Relaxed structures: HfZr3

Biaxial strain was applied to HfZr3 in the (0001) plane. Positive strain is tensile. The atoms and the rest of the lattice relaxed, so that the only stress is the imposed one.

HfZr3 (P63/mmc), -1.6% biaxial strain in the (0001) plane, relaxed in PBEsol (VASP):
{"group": "P6_3/mmc", "cell": {"a": 6.252, "c": 5.157}, "sites": [["Hf", "2d", "1/3", "2/3", 0.75], ["Zr", "6h", 0.1672, 0.3344, 0.25]]}

HfZr3 (P63/mmc), -0.8% biaxial strain in the (0001) plane, relaxed in PBEsol (VASP):
{"group": "P6_3/mmc", "cell": {"a": 6.303, "c": 5.122}, "sites": [["Hf", "2d", "1/3", "2/3", 0.75], ["Zr", "6h", 0.1672, 0.3344, 0.25]]}

HfZr3 (P63/mmc), +0.8% biaxial strain in the (0001) plane, relaxed in PBEsol (VASP):
{"group": "P6_3/mmc", "cell": {"a": 6.405, "c": 5.058}, "sites": [["Hf", "2d", "1/3", "2/3", 0.75], ["Zr", "6h", 0.1672, 0.3344, 0.25]]}

HfZr3 (P63/mmc), +1.6% biaxial strain in the (0001) plane, relaxed in PBEsol (VASP):
{"group": "P6_3/mmc", "cell": {"a": 6.456, "c": 5.027}, "sites": [["Hf", "2d", "1/3", "2/3", 0.75], ["Zr", "6h", 0.1672, 0.3345, 0.25]]}

HfZr3 (P63/mmc), +1.6% biaxial strain in the (0001) plane, other dimensions held, relaxed in PBEsol (VASP):
{"group": "P6_3/mmc", "cell": {"a": 6.456, "c": 5.09}, "sites": [["Hf", "2d", "1/3", "2/3", 0.75], ["Zr", "6h", 0.1672, 0.3345, 0.25]]}
